Relaxed structures: Fe3Ga

In Fe3Ga, one Fe atom in 24 (next to 8 Fe) was replaced by Cr, Cu or Os. All runs used one cell of 32 atoms, in which the atoms and the lattice relaxed.

Cr substituting for Fe (next to 8 Fe) in Fe3Ga (Fm-3m), 1 in 24, spin-polarized, relaxed in r2SCAN:
{"group": "Fm-3m", "cell": {"a": 11.6}, "sites": [["Cr", "4a", 0, 0, 0], ["Fe", "4b", 0, 0, 0.5], ["Fe", "24d", 0, 0.25, 0.25], ["Fe", "32f", 0.1241, 0.1241, 0.3759], ["Fe", "32f", 0.1258, 0.1258, 0.1258], ["Ga", "8c", 0.25, 0.25, 0.25], ["Ga", "24e", 0, 0, 0.2459]]}

Cr substituting for Fe (next to 8 Fe) in Fe3Ga (Fm-3m), 1 in 24, spin-polarized, relaxed in PBEsol (doubtful):
{"group": "Fm-3m", "cell": {"a": 11.318}, "sites": [["Cr", "4a", 0, 0, 0], ["Fe", "4b", 0, 0, 0.5], ["Fe", "24d", 0, 0.25, 0.25], ["Fe", "32f", 0.1236, 0.1236, 0.1236], ["Fe", "32f", 0.1254, 0.1254, 0.3746], ["Ga", "8c", 0.25, 0.25, 0.25], ["Ga", "24e", 0, 0, 0.2518]]}

Cr substituting for Fe (next to 8 Fe) in Fe3Ga (Fm-3m), 1 in 24, spin-polarized, relaxed in r2SCAN+rVV10:
{"group": "Fm-3m", "cell": {"a": 11.548}, "sites": [["Cr", "4a", 0, 0, 0], ["Fe", "4b", 0, 0, 0.5], ["Fe", "24d", 0, 0.25, 0.25], ["Fe", "32f", 0.1242, 0.1242, 0.3758], ["Fe", "32f", 0.1258, 0.1258, 0.1258], ["Ga", "8c", 0.25, 0.25, 0.25], ["Ga", "24e", 0, 0, 0.2463]]}

Cu substituting for Fe (next to 8 Fe) in Fe3Ga (Fm-3m), 1 in 24, spin-polarized, relaxed in r2SCAN:
{"group": "Fm-3m", "cell": {"a": 11.592}, "sites": [["Cu", "4a", 0, 0, 0], ["Fe", "4b", 0, 0, 0.5], ["Fe", "24d", 0, 0.25, 0.25], ["Fe", "32f", 0.124, 0.124, 0.124], ["Fe", "32f", 0.1257, 0.1257, 0.3743], ["Ga", "8c", 0.25, 0.25, 0.25], ["Ga", "24e", 0, 0, 0.2526]]}

Cu substituting for Fe (next to 8 Fe) in Fe3Ga (Fm-3m), 1 in 24, spin-polarized, relaxed in r2SCAN+rVV10:
{"group": "Fm-3m", "cell": {"a": 11.547}, "sites": [["Cu", "4a", 0, 0, 0], ["Fe", "4b", 0, 0, 0.5], ["Fe", "24d", 0, 0.25, 0.25], ["Fe", "32f", 0.124, 0.124, 0.124], ["Fe", "32f", 0.1257, 0.1257, 0.3743], ["Ga", "8c", 0.25, 0.25, 0.25], ["Ga", "24e", 0, 0, 0.2526]]}

Os substituting for Fe (next to 8 Fe) in Fe3Ga (Fm-3m), 1 in 24, spin-polarized, relaxed in r2SCAN:
{"group": "Fm-3m", "cell": {"a": 11.634}, "sites": [["Fe", "4b", 0, 0, 0.5], ["Fe", "24d", 0, 0.25, 0.25], ["Fe", "32f", 0.1243, 0.1243, 0.3757], ["Fe", "32f", 0.1276, 0.1276, 0.1276], ["Ga", "8c", 0.25, 0.25, 0.25], ["Ga", "24e", 0, 0, 0.2474], ["Os", "4a", 0, 0, 0]]}

Os substituting for Fe (next to 8 Fe) in Fe3Ga (Fm-3m), 1 in 24, spin-polarized, relaxed in PBEsol:
{"group": "Fm-3m", "cell": {"a": 11.374}, "sites": [["Fe", "4b", 0, 0, 0.5], ["Fe", "24d", 0, 0.25, 0.25], ["Fe", "32f", 0.1251, 0.1251, 0.3749], ["Fe", "32f", 0.1266, 0.1266, 0.1266], ["Ga", "8c", 0.25, 0.25, 0.25], ["Ga", "24e", 0, 0, 0.2502], ["Os", "4a", 0, 0, 0]]}

Os substituting for Fe (next to 8 Fe) in Fe3Ga (Fm-3m), 1 in 24, spin-polarized, relaxed in r2SCAN+rVV10:
{"group": "Fm-3m", "cell": {"a": 11.588}, "sites": [["Fe", "4b", 0, 0, 0.5], ["Fe", "24d", 0, 0.25, 0.25], ["Fe", "32f", 0.1244, 0.1244, 0.3756], ["Fe", "32f", 0.1276, 0.1276, 0.1276], ["Ga", "8c", 0.25, 0.25, 0.25], ["Ga", "24e", 0, 0, 0.2475], ["Os", "4a", 0, 0, 0]]}
